Computed properties of CaLaAu2Ge2 (P-3m1)

This crystal was modelled from CaLaCu2Ge2 (P-3m1) by replacing Cu by Au.

How was it computed?
We optimised the atoms and lattice with plane-wave r2SCAN, keeping the symmetry. For comparison we relaxed it with the hybrid HSE06, PBEsol and the machine-learned potential MACE-MPA-0.

Computing times, on virtual CPUs of a shared AMD EPYC server
Method | k-points | One run
r2SCAN | 10×10×4 | 40 s on 1 CPU
PBEsol | 10×10×4 | 21 s on 1 CPU
r2SCAN+SOC | 10×10×4 | 90 s on 1 CPU
HSE06 | 8×8×3 | 35 s on 4 CPUs
HSE12s | 8×8×3 | 38 s on 4 CPUs
MACE-MPA-0 | n/a | under 1 s on 1 CPU
One run is the wall time to compute the 6-atom cell from scratch, at fixed geometry with those k-points, plus any analysis of its bands, orbitals and charges, which differs between methods.

HSE06 tends to make a metal's bands too wide and its moments too large, so a GGA is often nearer to measurement. The density of states is a broadened average over interpolated bands, and can be 20% or more from the value at the Fermi level itself.

Where are the atoms?
The crystal is trigonal (P-3m1). Its primitive cell in POSCAR format:
CaLaAu2Ge2
1.0
2.2053 0 3.8198
2.2053 0 -3.8198
0 8.2687 0
Ca Au Ge La
1 2 2 1
Direct
0 0 0
0.3333 0.6667 0.233
0.6667 0.3333 0.767
0.3333 0.6667 0.7444
0.6667 0.3333 0.2556
0 0 0.5

What is known of its stability?
At 0 K, r2SCAN finds no imaginary vibration at the zone centre.

What does the calculation predict?
Property | r2SCAN | HSE06 | PBEsol | MACE-MPA-0
Formation energy (eV/atom) | −0.865 | −0.816 | −0.809 | −0.803
Volume per atom (Å³) | 23.22 | 23.27 | 22.11 | 23.30
Bulk modulus (GPa) | n/a | 67 | 69 | 58
Density of states at E_F (states/eV per atom) | 0.50 | 0.49 | 0.59 | n/a
Shear modulus (GPa) | n/a | 34 | 34 | 33
Debye temperature from elasticity (K) | n/a | 232 | 230 | 229
Highest phonon at Γ (cm⁻¹) | 193 | 192 | 193 | 170

It has no band gap in r2SCAN. It has none in HSE06 or HSE12s either.